Relaxed structures: MgCe2Cu2

In MgCe2Cu2, one Mg atom in 6 was replaced by Ca, Mn or Ag. All runs used one cell of 30 atoms, in which the atoms and the lattice relaxed.

MgCe2Cu2 (P4/mbm), spin-polarized, relaxed in PBEsol:
{"group": "P4/mbm", "cell": {"a": 7.709, "c": 3.597}, "sites": [["Ce", "4g", 0.1748, 0.6748, 0], ["Cu", "4h", 0.1202, 0.3798, 0.5], ["Mg", "2b", 0, 0, 0.5]]}

MgCe2Cu2 (P4/mbm), spin-polarized, relaxed in HSE06 (doubtful):
{"group": "P4/mbm", "cell": {"a": 8.043, "c": 3.778}, "sites": [["Ce", "4g", 0.1734, 0.6734, 0], ["Cu", "4h", 0.1181, 0.3819, 0.5], ["Mg", "2b", 0, 0, 0.5]]}

Ca substituting for Mg in MgCe2Cu2 (P4/mbm), 1 in 6, spin-polarized, relaxed in PBEsol:
{"group": "P4/m", "cell": {"a": 7.771, "c": 10.754}, "sites": [["Ca", "1a", 0, 0, 0], ["Ce", "4k", 0.1752, 0.6732, 0.5], ["Ce", "8l", 0.181, 0.6659, 0.1697], ["Cu", "4j", 0.1215, 0.3826, 0], ["Cu", "8l", 0.1193, 0.3788, 0.3345], ["Mg", "1c", 0.5, 0.5, 0], ["Mg", "2g", 0, 0, 0.335], ["Mg", "2h", 0.5, 0.5, 0.3385]]}

Ag substituting for Mg in MgCe2Cu2 (P4/mbm), 1 in 6, spin-polarized, relaxed in PBEsol:
{"group": "P4/m", "cell": {"a": 7.643, "c": 10.911}, "sites": [["Ag", "1a", 0, 0, 0], ["Ce", "4k", 0.1758, 0.6738, 0.5], ["Ce", "8l", 0.171, 0.6787, 0.1657], ["Cu", "4j", 0.1236, 0.3837, 0], ["Cu", "8l", 0.1208, 0.3794, 0.3323], ["Mg", "1c", 0.5, 0.5, 0], ["Mg", "2g", 0, 0, 0.3397], ["Mg", "2h", 0.5, 0.5, 0.3299]]}
